Crystal record: MgNiF4 (Cmmm)

This crystal was modelled from MgMnF4 (Cmmm; itself made from MgF2 by substitution) by replacing Mn by Ni.

How was it computed?
Structure relaxed by PBE in the program VASP. Relaxed separately: the machine-learned potential PET-OMat-S.

Computing times, on virtual CPUs of a shared server
Method | k-points | One run
PBE (VASP) | 8×8×13 | 2.5 min on 4 CPUs
PET-OMat-S | n/a | under 1 s on 1 CPU
One run is the wall time to compute the 6-atom cell from scratch, at fixed geometry with those k-points, plus any analysis of its bands, orbitals and charges, which differs between methods.

Bulk MgNiF4 was computed with parallel spins. At its relaxed geometry under PBE, one antiparallel start ends within 15 meV per magnetic atom, so the true order is left open.

Where are the atoms?
data_MgNiF4
_symmetry_space_group_name_H-M 'Cmmm'
_symmetry_Int_Tables_number 65
_cell_length_a 6.622
_cell_length_b 6.672
_cell_length_c 3.102
_cell_angle_alpha 90
_cell_angle_beta 90
_cell_angle_gamma 90
loop_
_atom_site_label
_atom_site_fract_x
_atom_site_fract_y
_atom_site_fract_z
F1 0 0.3022 0
F2 0.194 0 0.5
Mg1 0 0 0
Ni1 0 0.5 0.5

Mg has 6 F at 2.01 to 2.02 Å; Ni has 6 F at 2.03 to 2.04 Å.

What is known of its stability?
At 0 K, PET-OMat-S finds no imaginary vibration in a supercell of 48 atoms.

What does the calculation predict?
Property | Method and value
Band gap (eV) | PBE gives 1.48
Formation energy (eV/atom) | PBE gives −2.627
Spin moment per atom (μB) | PBE gives 0.33
Volume per atom (Å³) | PBE gives 11.42, PET-OMat-S gives 11.44
Bulk modulus (GPa) | PET-OMat-S gives 100
Harmonic-mean electron mass (m_e) | PBE gives 2.214

In PBE the valence edge is mainly Ni d; the conduction edge is mainly Ni d.